Computed properties of BaSrSn (F-43m)

BaSrSn was built from BaSrSi (F-43m) by replacing Si by Sn.

Method
Structure relaxed by r2SCAN in the program VASP. Also run on that structure: the hybrid HSE06 (VASP).

Computing times, on virtual CPUs of a shared Intel Xeon server
Method | k-points | One run
r2SCAN (VASP) | 7×7×7 | not given
GLLB-SC (GPAW) | 7×7×7 | 49 s on 2 CPUs
TASK (VASP) | 7×7×7 | not given
M05-2X (VASP) | 4×4×4 | not given
HSE06 (VASP) | 4×4×4 | not given
RPA@r2SCAN (VASP) | n/a | not given
One run is the wall time to compute the 3-atom cell from scratch, at fixed geometry with those k-points, plus any analysis of its bands, orbitals and charges, which differs between methods. The RPA's time for a cell covers about twenty starts of its program, on the primitive cell and several k-meshes, which count as one run.

A mobility here is the drift mobility that phonons alone allow, with no impurities, defects or alloy disorder; a Hall mobility can be 0.6 to 2 times that. It is from the Boltzmann equation at the r2SCAN geometry, with bands fitted to a separate HSE06 run and spin–orbit coupling added. The phonons and couplings are PBEsol's, as the program for them takes no meta-GGA. The phonons are adjusted to match the speeds of sound and zone-centre vibrations of r2SCAN (VASP), and PBEsol's permittivity is lowered by a rule tuned to measured ones. In tests with r2SCAN the mobility was 0.7 to 1.2 times the highest measured one for the purest crystals (Si, Ge, GaAs and InP). Across 33 crystals this ratio was typically 1.3, as it was with PBEsol, and between 0.8 and 5 in four cases out of five. A change of under about 10% can be numerical.

Structure
data_BaSrSn
_symmetry_space_group_name_H-M 'F-43m'
_symmetry_Int_Tables_number 216
_cell_length_a 8.233
_cell_length_b 8.233
_cell_length_c 8.233
_cell_angle_alpha 90
_cell_angle_beta 90
_cell_angle_gamma 90
loop_
_atom_site_label
_atom_site_fract_x
_atom_site_fract_y
_atom_site_fract_z
Sn1 0.25 0.25 0.25
Sr1 0 0 0.5
Ba1 0 0 0

Properties
Property | Method and value
Band gap (eV) | r2SCAN gives 0.52, HSE06 gives 0.72
Formation energy (eV/atom) | r2SCAN gives −0.727
Volume per atom (Å³) | r2SCAN gives 46.50
Electron mobility at 300 K (mean over directions), in cm²/(V s) | r2SCAN gives 25.7

In r2SCAN the gap is direct; the valence edge is mainly Sn p; the conduction edge is mainly Sr d and Ba d. M05-2X typically makes a semiconductor's gap 2.1 eV too wide. The hybrid M05-2X in the program VASP disagrees on the band gap, giving 2.44 eV. LDA in the program GPAW disagrees on the band gap, giving 0.20 eV.

Stability
At 0 K, r2SCAN finds no imaginary vibration at the zone centre. The RPA's numerical error is about 5 meV per atom in a crystal with a clear gap and 15 in one without, or at times three times that, so it doesn't resolve smaller differences. In RPA@r2SCAN (VASP), at the r2SCAN geometry, this crystal's formation energy from the elements is −0.676 eV/atom.